Relaxed structures: Ti2Ni

In Ti2Ni, one Ni atom in 8 was replaced by Ga, Ag or Sn. All runs used one cell of 24 atoms, in which the atoms and the lattice relaxed.

Ga substituting for Ni in Ti2Ni (Fd-3m), 1 in 8, relaxed in r2SCAN:
{"group": "R3m", "cell": {"a": 7.931, "c": 19.838}, "sites": [["Ga", "3a", 0, 0, 0.1666], ["Ni", "3a", 0, 0, 0.601], ["Ni", "9b", 0.0909, 0.5455, 0.1323], ["Ni", "9b", 0.2117, 0.4234, 0.9429], ["Ti", "3a", 0, 0, 0.3699], ["Ti", "9b", 0.081, 0.5405, 0.4801], ["Ti", "9b", 0.0841, 0.5421, 0.7275], ["Ti", "9b", 0.1804, 0.3607, 0.2098], ["Ti", "9b", 0.208, 0.4161, 0.3572], ["Ti", "9b", 0.2095, 0.419, 0.6043]]}

Ga substituting for Ni in Ti2Ni (Fd-3m), 1 in 8, relaxed in PBEsol:
{"group": "R3m", "cell": {"a": 7.863, "c": 19.695}, "sites": [["Ga", "3a", 0, 0, 0.1654], ["Ni", "3a", 0, 0, 0.5999], ["Ni", "9b", 0.0974, 0.5487, 0.1331], ["Ni", "9b", 0.2156, 0.4313, 0.9432], ["Ti", "3a", 0, 0, 0.3708], ["Ti", "9b", 0.08, 0.54, 0.48], ["Ti", "9b", 0.0838, 0.5419, 0.7267], ["Ti", "9b", 0.1786, 0.3571, 0.2105], ["Ti", "9b", 0.2083, 0.4166, 0.3575], ["Ti", "9b", 0.2091, 0.4181, 0.6036]]}

Ga substituting for Ni in Ti2Ni (Fd-3m), 1 in 8, relaxed in r2SCAN+rVV10:
{"group": "R3m", "cell": {"a": 7.909, "c": 19.78}, "sites": [["Ga", "3a", 0, 0, 0.1665], ["Ni", "3a", 0, 0, 0.6007], ["Ni", "9b", 0.0921, 0.546, 0.1325], ["Ni", "9b", 0.2123, 0.4246, 0.9429], ["Ti", "3a", 0, 0, 0.37], ["Ti", "9b", 0.081, 0.5405, 0.48], ["Ti", "9b", 0.0841, 0.542, 0.7274], ["Ti", "9b", 0.1801, 0.3602, 0.2099], ["Ti", "9b", 0.208, 0.4161, 0.3573], ["Ti", "9b", 0.2095, 0.4189, 0.6042]]}

Ga substituting for Ni in Ti2Ni (Fd-3m), 1 in 8, relaxed in HSE06:
{"group": "R3m", "cell": {"a": 7.922, "c": 19.785}, "sites": [["Ga", "3a", 0, 0, 0.1675], ["Ni", "3a", 0, 0, 0.601], ["Ni", "9b", 0.0838, 0.5419, 0.1321], ["Ni", "9b", 0.209, 0.4179, 0.9427], ["Ti", "3a", 0, 0, 0.3702], ["Ti", "9b", 0.0844, 0.5422, 0.4798], ["Ti", "9b", 0.0895, 0.5448, 0.7277], ["Ti", "9b", 0.1813, 0.3625, 0.2092], ["Ti", "9b", 0.2084, 0.4169, 0.3575], ["Ti", "9b", 0.2105, 0.421, 0.6048]]}

Ga substituting for Ni in Ti2Ni (Fd-3m), 1 in 8, relaxed in HISS:
{"group": "R3m", "cell": {"a": 7.909, "c": 19.638}, "sites": [["Ga", "3a", 0, 0, 0.1678], ["Ni", "3a", 0, 0, 0.6], ["Ni", "9b", 0.0834, 0.5417, 0.1326], ["Ni", "9b", 0.2092, 0.4184, 0.9428], ["Ti", "3a", 0, 0, 0.371], ["Ti", "9b", 0.0846, 0.5423, 0.4795], ["Ti", "9b", 0.0897, 0.5448, 0.7278], ["Ti", "9b", 0.1806, 0.3612, 0.2091], ["Ti", "9b", 0.2084, 0.4168, 0.3573], ["Ti", "9b", 0.2104, 0.4209, 0.6048]]}

Ag substituting for Ni in Ti2Ni (Fd-3m), 1 in 8, relaxed in r2SCAN:
{"group": "R3m", "cell": {"a": 8.028, "c": 19.567}, "sites": [["Ag", "3a", 0, 0, 0.8301], ["Ni", "3a", 0, 0, 0.3992], ["Ni", "9b", 0.0729, 0.5364, 0.3891], ["Ni", "9b", 0.2118, 0.4236, 0.2021], ["Ti", "3a", 0, 0, 0.6361], ["Ti", "9b", 0.0289, 0.5144, 0.1242], ["Ti", "9b", 0.0822, 0.5411, 0.9763], ["Ti", "9b", 0.0854, 0.5427, 0.7278], ["Ti", "9b", 0.2056, 0.4111, 0.6057], ["Ti", "9b", 0.2103, 0.4206, 0.853]]}

Ag substituting for Ni in Ti2Ni (Fd-3m), 1 in 8, relaxed in PBEsol:
{"group": "R3m", "cell": {"a": 7.942, "c": 19.495}, "sites": [["Ag", "3a", 0, 0, 0.1685], ["Ni", "3a", 0, 0, 0.5998], ["Ni", "9b", 0.0977, 0.5489, 0.1324], ["Ni", "9b", 0.2081, 0.4161, 0.944], ["Ti", "3a", 0, 0, 0.3665], ["Ti", "9b", 0.0778, 0.5389, 0.7268], ["Ti", "9b", 0.0872, 0.5436, 0.4802], ["Ti", "9b", 0.1796, 0.3592, 0.2097], ["Ti", "9b", 0.2076, 0.4152, 0.3571], ["Ti", "9b", 0.2089, 0.4177, 0.6048]]}

Ag substituting for Ni in Ti2Ni (Fd-3m), 1 in 8, relaxed in r2SCAN+rVV10:
{"group": "R3m", "cell": {"a": 8.002, "c": 19.526}, "sites": [["Ag", "3a", 0, 0, 0.8303], ["Ni", "3a", 0, 0, 0.3996], ["Ni", "9b", 0.0746, 0.5373, 0.3891], ["Ni", "9b", 0.2126, 0.4252, 0.2018], ["Ti", "3a", 0, 0, 0.6355], ["Ti", "9b", 0.028, 0.514, 0.1241], ["Ti", "9b", 0.0822, 0.5411, 0.9763], ["Ti", "9b", 0.0853, 0.5426, 0.7279], ["Ti", "9b", 0.2057, 0.4114, 0.6058], ["Ti", "9b", 0.2104, 0.4207, 0.8531]]}

Ag substituting for Ni in Ti2Ni (Fd-3m), 1 in 8, relaxed in HSE06:
{"group": "R3m", "cell": {"a": 8.017, "c": 19.512}, "sites": [["Ag", "3a", 0, 0, 0.8322], ["Ni", "3a", 0, 0, 0.3997], ["Ni", "9b", 0.073, 0.5365, 0.3883], ["Ni", "9b", 0.2097, 0.4193, 0.2012], ["Ti", "3a", 0, 0, 0.6339], ["Ti", "9b", 0.0276, 0.5138, 0.1243], ["Ti", "9b", 0.0828, 0.5414, 0.976], ["Ti", "9b", 0.0865, 0.5433, 0.7279], ["Ti", "9b", 0.2054, 0.4107, 0.6071], ["Ti", "9b", 0.2106, 0.4213, 0.8532]]}

Ag substituting for Ni in Ti2Ni (Fd-3m), 1 in 8, relaxed in HISS:
{"group": "R3m", "cell": {"a": 7.997, "c": 19.418}, "sites": [["Ag", "3a", 0, 0, 0.8327], ["Ni", "3a", 0, 0, 0.4007], ["Ni", "9b", 0.0743, 0.5371, 0.388], ["Ni", "9b", 0.21, 0.4199, 0.2008], ["Ti", "3a", 0, 0, 0.6327], ["Ti", "9b", 0.026, 0.513, 0.1242], ["Ti", "9b", 0.083, 0.5415, 0.9764], ["Ti", "9b", 0.0866, 0.5433, 0.7279], ["Ti", "9b", 0.2052, 0.4104, 0.6072], ["Ti", "9b", 0.2108, 0.4217, 0.8536]]}

Sn substituting for Ni in Ti2Ni (Fd-3m), 1 in 8, relaxed in r2SCAN:
{"group": "R3m", "cell": {"a": 7.982, "c": 20.023}, "sites": [["Ni", "3a", 0, 0, 0.6061], ["Ni", "9b", 0.0895, 0.5447, 0.1306], ["Ni", "9b", 0.2081, 0.4163, 0.9436], ["Sn", "3a", 0, 0, 0.1693], ["Ti", "3a", 0, 0, 0.3682], ["Ti", "9b", 0.0797, 0.5399, 0.7258], ["Ti", "9b", 0.0851, 0.5426, 0.4804], ["Ti", "9b", 0.1889, 0.3778, 0.2096], ["Ti", "9b", 0.2068, 0.4136, 0.3576], ["Ti", "9b", 0.2095, 0.419, 0.6045]]}

Sn substituting for Ni in Ti2Ni (Fd-3m), 1 in 8, relaxed in PBEsol:
{"group": "R3m", "cell": {"a": 7.908, "c": 19.928}, "sites": [["Ni", "3a", 0, 0, 0.6062], ["Ni", "9b", 0.0947, 0.5473, 0.131], ["Ni", "9b", 0.2116, 0.4232, 0.9437], ["Sn", "3a", 0, 0, 0.1669], ["Ti", "3a", 0, 0, 0.3687], ["Ti", "9b", 0.078, 0.539, 0.7241], ["Ti", "9b", 0.0847, 0.5423, 0.4807], ["Ti", "9b", 0.1872, 0.3745, 0.211], ["Ti", "9b", 0.2073, 0.4146, 0.3586], ["Ti", "9b", 0.2089, 0.4177, 0.6037]]}

Sn substituting for Ni in Ti2Ni (Fd-3m), 1 in 8, relaxed in r2SCAN+rVV10:
{"group": "R3m", "cell": {"a": 7.958, "c": 19.974}, "sites": [["Ni", "3a", 0, 0, 0.6062], ["Ni", "9b", 0.0905, 0.5452, 0.1305], ["Ni", "9b", 0.2085, 0.4171, 0.9435], ["Sn", "3a", 0, 0, 0.1694], ["Ti", "3a", 0, 0, 0.368], ["Ti", "9b", 0.0798, 0.5399, 0.7258], ["Ti", "9b", 0.085, 0.5425, 0.4804], ["Ti", "9b", 0.1888, 0.3776, 0.2097], ["Ti", "9b", 0.2069, 0.4137, 0.3577], ["Ti", "9b", 0.2094, 0.4188, 0.6045]]}

Sn substituting for Ni in Ti2Ni (Fd-3m), 1 in 8, relaxed in HSE06:
{"group": "R3m", "cell": {"a": 7.966, "c": 19.947}, "sites": [["Ni", "3a", 0, 0, 0.6056], ["Ni", "9b", 0.0864, 0.5432, 0.1301], ["Ni", "9b", 0.2058, 0.4116, 0.9428], ["Sn", "3a", 0, 0, 0.1715], ["Ti", "3a", 0, 0, 0.3673], ["Ti", "9b", 0.0857, 0.5429, 0.7273], ["Ti", "9b", 0.0864, 0.5432, 0.4802], ["Ti", "9b", 0.1897, 0.3794, 0.2085], ["Ti", "9b", 0.207, 0.4141, 0.3578], ["Ti", "9b", 0.2104, 0.4207, 0.6051]]}

Sn substituting for Ni in Ti2Ni (Fd-3m), 1 in 8, relaxed in HISS:
{"group": "R3m", "cell": {"a": 7.955, "c": 19.784}, "sites": [["Ni", "3a", 0, 0, 0.6047], ["Ni", "9b", 0.0867, 0.5434, 0.1304], ["Ni", "9b", 0.2055, 0.4111, 0.9427], ["Sn", "3a", 0, 0, 0.1725], ["Ti", "3a", 0, 0, 0.3675], ["Ti", "9b", 0.086, 0.543, 0.4798], ["Ti", "9b", 0.0868, 0.5434, 0.728], ["Ti", "9b", 0.1893, 0.3786, 0.2081], ["Ti", "9b", 0.2072, 0.4143, 0.3577], ["Ti", "9b", 0.2103, 0.4206, 0.6051]]}
